Relaxed structures: HfAl3

Films of HfAl3 with (100) faces were cut to different thicknesses. Each has the bulk's composition, and bare surfaces. The in-plane lattice was held at the bulk's, and all atoms relaxed.

HfAl3 (I4/mmm), relaxed in PBE (GPAW):
{"group": "I4/mmm", "cell": {"a": 4.004, "c": 17.209}, "sites": [["Al", "4c", 0, 0.5, 0], ["Al", "4d", 0, 0.5, 0.25], ["Al", "4e", 0, 0, 0.3753], ["Hf", "4e", 0, 0, 0.1197]]}

The (100) surface of HfAl3 (I4/mmm), 4.0 Å film, relaxed in PBE (GPAW):
16
Lattice="17.2094 0 0 0 4.0037 0 0 0 15.0002" pbc="T T F"
Al 8.605 0 6.064
Hf 6.587 2.002 6.426
Hf 10.622 2.002 6.426
Al 0 0 6.564
Al 1.784 2.002 6.642
Al 15.425 2.002 6.642
Al 4.461 0 6.694
Al 12.748 0 6.694
Al 4.144 2.002 8.306
Al 13.066 2.002 8.306
Al 6.821 0 8.358
Al 10.389 0 8.358
Al 8.605 2.002 8.437
Hf 2.018 0 8.574
Hf 15.192 0 8.574
Al 0 2.002 8.936

The (100) surface of HfAl3 (I4/mmm), 6.0 Å film, relaxed in PBE (GPAW):
24
Lattice="17.2094 0 0 0 4.0037 0 0 0 17.0004" pbc="T T F"
Al 0 0 6.376
Al 8.605 0 6.408
Al 4.304 0 6.535
Al 12.906 0 6.535
Al 2.167 2.002 6.477
Hf 6.519 2.002 6.52
Hf 10.69 2.002 6.52
Al 15.042 2.002 6.477
Hf 2.025 0 8.5
Al 6.495 0 8.5
Al 10.714 0 8.5
Hf 15.185 0 8.5
Al 0 2.002 8.5
Al 4.285 2.002 8.5
Al 8.605 2.002 8.5
Al 12.925 2.002 8.5
Al 4.304 0 10.465
Al 12.906 0 10.465
Al 2.167 2.002 10.524
Hf 6.519 2.002 10.48
Hf 10.69 2.002 10.48
Al 15.042 2.002 10.524
Al 0 0 10.624
Al 8.605 0 10.592

The (100) surface of HfAl3 (I4/mmm), 8.0 Å film, relaxed in PBE (GPAW):
32
Lattice="17.2094 0 0 0 4.0037 0 0 0 19.0005" pbc="T T F"
Al 0 0 6.39
Al 8.605 0 6.37
Al 4.269 0 6.54
Al 12.94 0 6.54
Al 2.147 2.002 6.461
Hf 6.489 2.002 6.497
Hf 10.72 2.002 6.497
Al 15.063 2.002 6.461
Al 8.605 2.002 8.421
Hf 2.013 0 8.522
Al 6.485 0 8.465
Al 10.725 0 8.465
Hf 15.196 0 8.522
Al 0 2.002 8.508
Al 4.289 2.002 8.493
Al 12.921 2.002 8.493
Al 4.316 0 10.508
Al 8.605 0 10.493
Al 12.893 0 10.508
Al 2.12 2.002 10.535
Hf 6.591 2.002 10.478
Hf 10.618 2.002 10.478
Al 15.089 2.002 10.535
Al 0 0 10.58
Hf 2.116 0 12.504
Al 6.458 0 12.54
Al 10.751 0 12.54
Hf 15.094 0 12.504
Al 4.335 2.002 12.461
Al 12.874 2.002 12.461
Al 0 2.002 12.631
Al 8.605 2.002 12.611

The (100) surface of HfAl3 (I4/mmm), 10.0 Å film, relaxed in PBE (GPAW):
40
Lattice="17.2094 0 0 0 4.0037 0 0 0 21.0007" pbc="T T F"
Al 0 0 6.325
Al 8.605 0 6.369
Al 2.16 2.002 6.437
Al 15.049 2.002 6.437
Al 4.278 0 6.538
Al 12.931 0 6.538
Hf 6.49 2.002 6.506
Hf 10.72 2.002 6.506
Al 0 2.002 8.445
Al 8.605 2.002 8.42
Hf 2.021 0 8.503
Al 6.467 0 8.464
Al 10.742 0 8.464
Hf 15.188 0 8.503
Al 4.295 2.002 8.496
Al 12.915 2.002 8.496
Al 0 0 10.5
Al 4.331 0 10.5
Al 8.605 0 10.5
Al 12.879 0 10.5
Al 2.147 2.002 10.5
Hf 6.597 2.002 10.5
Hf 10.613 2.002 10.5
Al 15.062 2.002 10.5
Hf 2.021 0 12.498
Al 6.467 0 12.536
Al 10.742 0 12.536
Hf 15.188 0 12.498
Al 4.295 2.002 12.505
Al 12.915 2.002 12.505
Al 0 2.002 12.556
Al 8.605 2.002 12.581
Al 4.278 0 14.462
Al 12.931 0 14.462
Hf 6.49 2.002 14.494
Hf 10.72 2.002 14.494
Al 8.605 0 14.632
Al 2.16 2.002 14.564
Al 15.049 2.002 14.564
Al 0 0 14.675
